Relaxed structures: ZrCo2Al

In ZrCo2Al, one Zr atom in 8 was replaced by Sc, Ti or Hf. All runs used one cell of 32 atoms, in which the atoms and the lattice relaxed.

Sc substituting for Zr in ZrCo2Al (Fm-3m), 1 in 8, spin-polarized, relaxed in PBEsol (VASP):
{"group": "Fm-3m", "cell": {"a": 11.966}, "sites": [["Al", "8c", 0.25, 0.25, 0.25], ["Al", "24e", 0, 0, 0.2485], ["Co", "32f", 0.1249, 0.1249, 0.3751], ["Co", "32f", 0.1252, 0.1252, 0.1252], ["Sc", "4a", 0, 0, 0], ["Zr", "4b", 0, 0, 0.5], ["Zr", "24d", 0, 0.25, 0.25]]}

Sc substituting for Zr in ZrCo2Al (Fm-3m), 1 in 8, spin-polarized, relaxed in LDA (our DFT code) (doubtful):
{"group": "Fm-3m", "cell": {"a": 11.842}, "sites": [["Al", "8c", 0.25, 0.25, 0.25], ["Al", "24e", 0, 0, 0.2482], ["Co", "32f", 0.1248, 0.1248, 0.3752], ["Co", "32f", 0.125, 0.125, 0.125], ["Sc", "4a", 0, 0, 0], ["Zr", "4b", 0, 0, 0.5], ["Zr", "24d", 0, 0.25, 0.25]]}

Sc substituting for Zr in ZrCo2Al (Fm-3m), 1 in 8, spin-polarized, relaxed in r2SCAN (our DFT code):
{"group": "Fm-3m", "cell": {"a": 12.062}, "sites": [["Al", "8c", 0.25, 0.25, 0.25], ["Al", "24e", 0, 0, 0.2484], ["Co", "32f", 0.1249, 0.1249, 0.3751], ["Co", "32f", 0.1252, 0.1252, 0.1252], ["Sc", "4a", 0, 0, 0], ["Zr", "4b", 0, 0, 0.5], ["Zr", "24d", 0, 0.25, 0.25]]}

Ti substituting for Zr in ZrCo2Al (Fm-3m), 1 in 8, spin-polarized, relaxed in PBEsol (VASP):
{"group": "Fm-3m", "cell": {"a": 11.935}, "sites": [["Al", "8c", 0.25, 0.25, 0.25], ["Al", "24e", 0, 0, 0.2476], ["Co", "32f", 0.1217, 0.1217, 0.1217], ["Co", "32f", 0.1249, 0.1249, 0.3751], ["Ti", "4a", 0, 0, 0], ["Zr", "4b", 0, 0, 0.5], ["Zr", "24d", 0, 0.25, 0.25]]}

Ti substituting for Zr in ZrCo2Al (Fm-3m), 1 in 8, spin-polarized, relaxed in LDA (our DFT code) (doubtful):
{"group": "Fm-3m", "cell": {"a": 11.812}, "sites": [["Al", "8c", 0.25, 0.25, 0.25], ["Al", "24e", 0, 0, 0.2474], ["Co", "32f", 0.1215, 0.1215, 0.1215], ["Co", "32f", 0.1249, 0.1249, 0.3751], ["Ti", "4a", 0, 0, 0], ["Zr", "4b", 0, 0, 0.5], ["Zr", "24d", 0, 0.25, 0.25]]}

Ti substituting for Zr in ZrCo2Al (Fm-3m), 1 in 8, spin-polarized, relaxed in r2SCAN (our DFT code):
{"group": "Fm-3m", "cell": {"a": 12.031}, "sites": [["Al", "8c", 0.25, 0.25, 0.25], ["Al", "24e", 0, 0, 0.2476], ["Co", "32f", 0.1218, 0.1218, 0.1218], ["Co", "32f", 0.1249, 0.1249, 0.3751], ["Ti", "4a", 0, 0, 0], ["Zr", "4b", 0, 0, 0.5], ["Zr", "24d", 0, 0.25, 0.25]]}

Hf substituting for Zr in ZrCo2Al (Fm-3m), 1 in 8, spin-polarized, relaxed in PBEsol (VASP):
{"group": "Fm-3m", "cell": {"a": 11.981}, "sites": [["Al", "8c", 0.25, 0.25, 0.25], ["Al", "24e", 0, 0, 0.2495], ["Co", "32f", 0.1245, 0.1245, 0.1245], ["Co", "32f", 0.125, 0.125, 0.375], ["Hf", "4a", 0, 0, 0], ["Zr", "4b", 0, 0, 0.5], ["Zr", "24d", 0, 0.25, 0.25]]}

Hf substituting for Zr in ZrCo2Al (Fm-3m), 1 in 8, spin-polarized, relaxed in LDA (our DFT code) (doubtful):
{"group": "Fm-3m", "cell": {"a": 11.859}, "sites": [["Al", "8c", 0.25, 0.25, 0.25], ["Al", "24e", 0, 0, 0.2494], ["Co", "32f", 0.1245, 0.1245, 0.1245], ["Co", "32f", 0.125, 0.125, 0.375], ["Hf", "4a", 0, 0, 0], ["Zr", "4b", 0, 0, 0.5], ["Zr", "24d", 0, 0.25, 0.25]]}

Hf substituting for Zr in ZrCo2Al (Fm-3m), 1 in 8, spin-polarized, relaxed in r2SCAN (our DFT code):
{"group": "Fm-3m", "cell": {"a": 12.078}, "sites": [["Al", "8c", 0.25, 0.25, 0.25], ["Al", "24e", 0, 0, 0.2494], ["Co", "32f", 0.1246, 0.1246, 0.1246], ["Co", "32f", 0.125, 0.125, 0.375], ["Hf", "4a", 0, 0, 0], ["Zr", "4b", 0, 0, 0.5], ["Zr", "24d", 0, 0.25, 0.25]]}
